Relaxed structures: PbTl2GeTe2

A uniaxial stress strained a sheet of PbTl2GeTe2 along a shortest lattice vector. Positive strain is tensile. The atoms and the rest of the lattice relaxed, so that the only stress is the imposed one.

A sheet of PbTl2GeTe2, relaxed in PBEsol (GPAW):
6
Lattice="4.4276 0 0 -2.2138 3.8344 0 0 0 22.3775" pbc="T T F"
Te 0 0 6.596
Tl 2.214 1.278 7.97
Pb 2.214 1.278 10.872
Ge 0 2.556 11.763
Tl 0 2.556 14.418
Te 0 0 15.786

A sheet of PbTl2GeTe2, -2.4% uniaxial strain along a shortest lattice vector, relaxed in PBEsol (GPAW):
6
Lattice="4.3214 0 0 -2.1607 3.8613 0 0 0 22.3775" pbc="T T F"
Te 2.161 3.789 6.562
Tl 2.161 1.243 7.959
Pb 2.161 1.274 10.857
Ge 0 2.595 11.778
Tl 0 2.615 14.429
Te 0 0.069 15.821

A sheet of PbTl2GeTe2, -1.2% uniaxial strain along a shortest lattice vector, relaxed in PBEsol (GPAW):
6
Lattice="4.3745 0 0 -2.1873 3.8476 0 0 0 22.3775" pbc="T T F"
Te 2.187 3.814 6.579
Tl 2.187 1.263 7.965
Pb 2.187 1.275 10.865
Ge 0 2.574 11.77
Tl 0 2.584 14.423
Te 0 0.033 15.803

A sheet of PbTl2GeTe2, +1.2% uniaxial strain along a shortest lattice vector, relaxed in PBEsol (GPAW):
6
Lattice="4.4808 0 0 -2.2404 3.8206 0 0 0 22.3775" pbc="T T F"
Te 0 0.029 6.612
Tl 2.24 1.288 7.974
Pb 2.24 1.281 10.878
Ge 0 2.54 11.757
Tl 0 2.532 14.414
Te 2.24 3.791 15.771

A sheet of PbTl2GeTe2, +2.4% uniaxial strain along a shortest lattice vector, relaxed in PBEsol (GPAW):
6
Lattice="4.5339 0 0 -2.267 3.8053 0 0 0 22.3775" pbc="T T F"
Te 0 0.071 6.625
Tl 2.267 1.311 7.977
Pb 2.267 1.282 10.883
Ge 0 2.521 11.752
Tl 0 2.495 14.411
Te 2.267 3.736 15.758

A sheet of PbTl2GeTe2, +2.4% uniaxial strain along a shortest lattice vector, other dimensions held, relaxed in PBEsol (GPAW):
6
Lattice="4.5339 0 0 -2.267 3.8345 0 0 0 22.3775" pbc="T T F"
Te 0 0.053 6.638
Tl 2.267 1.31 7.98
Pb 2.267 1.288 10.888
Ge 0 2.544 11.747
Tl 0 2.525 14.408
Te 2.267 3.783 15.744
